Relaxed structures: MgZnO2

In MgZnO2, every Zn atom was replaced by Cu, Ge or Hg. Each began in the structure of MgZnO2, and the atoms and the lattice relaxed within its symmetry.

MgCuO2 (Amm2), spin-polarized, unstable to distortion according to a learned potential, relaxed in PBE (VASP):
{"group": "Amm2", "cell": {"a": 4.243, "b": 4.244, "c": 12.775}, "sites": [["Cu", "2a", 0, 0, 0.6661], ["Cu", "2b", 0.5, 0, 0.1672], ["Cu", "2b", 0.5, 0, 0.8342], ["Mg", "2a", 0, 0, 0.0018], ["Mg", "2a", 0, 0, 0.3298], ["Mg", "2b", 0.5, 0, 0.5009], ["O", "2a", 0, 0, 0.166], ["O", "2a", 0, 0, 0.497], ["O", "2a", 0, 0, 0.8351], ["O", "2b", 0.5, 0, 0.002], ["O", "2b", 0.5, 0, 0.3349], ["O", "2b", 0.5, 0, 0.665]]}
